Relaxed structures: InGa6YN8

In InGa6YN8, one Ga atom in 12 (site 1 of 3) was replaced by Si, Co or Zn. All runs used one cell of 32 atoms, in which the atoms and the lattice relaxed.

Si substituting for Ga (site 1 of 3) in InGa6YN8 (P-42m), 1 in 12, relaxed in PBE (Quantum ESPRESSO):
{"group": "I-4m2", "cell": {"a": 6.652, "c": 18.751}, "sites": [["Ga", "2d", 0, 0.5, 0.75], ["Ga", "4f", 0, 0.5, 0.5024], ["Ga", "16j", 0.2459, 0.2498, 0.1278], ["In", "4e", 0, 0, 0.2503], ["N", "8i", 0, 0.2617, 0.8144], ["N", "8i", 0, 0.2638, 0.571], ["N", "8i", 0, 0.2708, 0.0675], ["N", "8i", 0, 0.2833, 0.3082], ["Si", "2c", 0, 0.5, 0.25], ["Y", "2a", 0, 0, 0], ["Y", "2b", 0, 0, 0.5]]}

Co substituting for Ga (site 1 of 3) in InGa6YN8 (P-42m), 1 in 12, spin-polarized, relaxed in PBE (Quantum ESPRESSO):
{"group": "I-4m2", "cell": {"a": 6.634, "c": 18.893}, "sites": [["Co", "2c", 0, 0.5, 0.25], ["Ga", "2d", 0, 0.5, 0.75], ["Ga", "4f", 0, 0.5, 0.0002], ["Ga", "16j", 0.2496, 0.2497, 0.8733], ["In", "4e", 0, 0, 0.2505], ["N", "8i", 0, 0.2623, 0.8146], ["N", "8i", 0, 0.266, 0.3156], ["N", "8i", 0, 0.2684, 0.068], ["N", "8i", 0, 0.2694, 0.5679], ["Y", "2a", 0, 0, 0], ["Y", "2b", 0, 0, 0.5]]}

Zn substituting for Ga (site 1 of 3) in InGa6YN8 (P-42m), 1 in 12, spin-polarized, relaxed in PBE (Quantum ESPRESSO):
{"group": "I-4m2", "cell": {"a": 6.629, "c": 19.026}, "sites": [["Ga", "2d", 0, 0.5, 0.75], ["Ga", "4f", 0, 0.5, 0.0012], ["Ga", "16j", 0.2484, 0.2503, 0.6261], ["In", "4e", 0, 0, 0.2497], ["N", "8i", 0, 0.2558, 0.3179], ["N", "8i", 0, 0.2631, 0.815], ["N", "8i", 0, 0.2677, 0.0684], ["N", "8i", 0, 0.2711, 0.5667], ["Y", "2a", 0, 0, 0], ["Y", "2b", 0, 0, 0.5], ["Zn", "2c", 0, 0.5, 0.25]]}
